Ti2MnRh2AuAlGa (I212121)

This crystal was modelled from Ti2MnRh2CuGa2 (P-4m2) by replacing Cu by Au, then replacing 50% of the Ga by Al in an ordered pattern.

Structure relaxed by r2SCAN in our DFT code. Relaxed separately: the hybrid HSE06 (our DFT code), PBEsol (our DFT code) and the machine-learned potential PET-OMat-S.

Computing times, on virtual CPUs of a shared AMD EPYC server
Method | k-points | One run
r2SCAN (our DFT code) | 6×6×6 | 4 min on 1 CPU
r2SCAN (VASP) | 6×6×6 | not given
PBEsol (our DFT code) | 6×6×6 | 2.4 min on 1 CPU
TM (VASP) | 6×6×6 | not given
r2SCAN+rVV10 (our DFT code) | 6×6×6 | 88 s on 2 CPUs
HSE06 (our DFT code) | 6×6×6 | 2.1 min on 12 CPUs
PET-OMat-S | n/a | under 1 s on 1 CPU
One run is the wall time to compute the 16-atom cell from scratch, at fixed geometry with those k-points, plus any analysis of its bands, orbitals and charges, which differs between methods.

The properties listed below are for a state with no moment on Mn. The formation energy's elemental references include antiferromagnetic fcc Mn. HSE06 tends to make a metal's bands too wide and its moments too large, so a GGA is often nearer to measurement. The density of states is a broadened average over interpolated bands, and can be 20% or more from the value at the Fermi level itself.

The crystal is orthorhombic (I212121). Its primitive cell in extended XYZ format, in Å:
16
Lattice="-4.2385 4.2385 0 -4.237 -4.237 0 4.2378 -0.0007 6.3119" pbc="T T T"
Ti -4.237 -2.118 1.449
Ti -4.238 2.12 1.452
Ti 2.119 0 4.863
Ti -2.119 0 4.86
Mn 0 0 0
Mn -4.237 0 0
Au -2.131 -2.131 3.156
Au -2.106 2.132 3.156
Al 0 2.119 4.803
Al -6.357 0.001 1.509
Ga 0 -2.119 4.835
Ga -2.119 0 1.477
Rh -6.337 2.1 0
Rh -2.139 2.139 0
Rh 0.003 0.003 3.156
Rh -4.241 -0.003 3.156

At 0 K, PET-OMat-S finds no imaginary vibration in a supercell of 64 atoms.

Property | r2SCAN | HSE06 | PBEsol | PET-OMat-S
Formation energy (eV/atom) | −0.654 | −0.610 | −0.662 | −0.646
Volume per atom (Å³) | 14.17 | 14.09 | 13.96 | 14.46
Bulk modulus (GPa) | n/a | n/a | n/a | 173
Density of states within 0.4 eV of E_F (states/eV per atom) | 0.38 | 0.27 | 0.47 | n/a

It has no band gap in r2SCAN, and the states at the Fermi level are mainly Ti d and Rh d. It has none in HSE06 either.